Relaxed structures: AlPSSe3

In AlPSSe3, every Al atom was replaced by Ga or In. Each began in the structure of AlPSSe3, and the atoms and the lattice relaxed within its symmetry.

AlPSSe3 (P1), relaxed in r2SCAN (VASP):
6
Lattice="5.7898 -0.007 0.014 -0.0031 5.8826 -0.0023 2.7907 2.9257 4.5422" pbc="T T T"
Se 1.354 1.617 1.14
Se 4.44 4.239 1.151
P 5.808 2.945 2.318
S 7.042 4.168 3.413
Se 4.47 7.468 3.455
Al 8.577 2.919 4.552

AlPSSe3 (P1), relaxed in r2SCAN-L (VASP):
6
Lattice="5.7664 -0.0063 0.0115 -0.0024 5.8567 -0.0038 2.7779 2.9121 4.5416" pbc="T T T"
Se 1.368 1.604 1.137
Se 4.401 4.226 1.145
P 5.784 2.934 2.316
S 7.018 4.167 3.413
Se 4.447 7.416 3.456
Al 8.54 2.907 4.548

GaPSSe3 (P1), relaxed in r2SCAN-L (VASP):
6
Lattice="5.7544 -0.0027 0.0077 0.0013 5.8422 -0.0035 2.771 2.9064 4.592" pbc="T T T"
Ga 5.755 5.832 0.007
Se 1.381 1.614 1.167
Se 4.371 4.208 1.174
P 5.773 2.933 2.34
S 6.991 4.182 3.423
Se 4.456 7.381 3.471

InPSSe3 (P1), relaxed in PBEsol (VASP):
6
Lattice="5.7963 0.0094 0.0241 0.0137 5.8728 0.0095 2.81 2.9378 4.6667" pbc="T T T"
In 5.814 5.867 0.051
Se 1.49 1.798 1.171
Se 4.3 4.081 1.208
P 5.817 2.972 2.394
S 6.909 4.327 3.476
Se 4.694 7.329 3.574

InPSSe3 (P1), relaxed in r2SCAN-L (VASP):
6
Lattice="5.915 0.0143 0.0203 0.0188 6.0014 -0.0067 2.8668 2.9915 4.6997" pbc="T T T"
In 5.941 5.998 0.036
Se 1.472 1.819 1.192
Se 4.455 4.195 1.229
P 5.94 3.032 2.404
S 7.057 4.358 3.491
Se 4.766 7.54 3.538

GaPSSe3 (P1), held on the lattice of AlPSSe3, relaxed in r2SCAN (VASP):
6
Lattice="5.7916 -0.0072 0.0144 -0.0033 5.8846 -0.0025 2.7919 2.9265 4.5397" pbc="T T T"
Ga 0 5.878 0.003
Se 1.367 1.627 1.152
Se 4.424 4.236 1.169
P 5.81 2.948 2.317
S 7.038 4.184 3.392
Se 4.476 7.454 3.431

GaPSSe3 (P1), held on the lattice of AlPSSe3, relaxed in PBEsol (VASP):
6
Lattice="5.6853 -0.0102 0.0143 -0.0065 5.7716 0.0019 2.739 2.8722 4.5063" pbc="T T T"
Ga 5.674 5.753 0.021
Se 1.401 1.605 1.133
Se 4.264 4.135 1.145
P 5.701 2.896 2.3
S 6.909 4.169 3.37
Se 4.412 7.249 3.44

GaPSSe3 (P1), held on the lattice of AlPSSe3, relaxed in r2SCAN-L (VASP):
6
Lattice="5.7664 -0.0056 0.0123 -0.0017 5.8569 -0.0042 2.7788 2.9122 4.5417" pbc="T T T"
Ga 5.764 5.844 0.012
Se 1.386 1.619 1.149
Se 4.379 4.214 1.163
P 5.786 2.938 2.317
S 7.006 4.189 3.393
Se 4.463 7.396 3.436
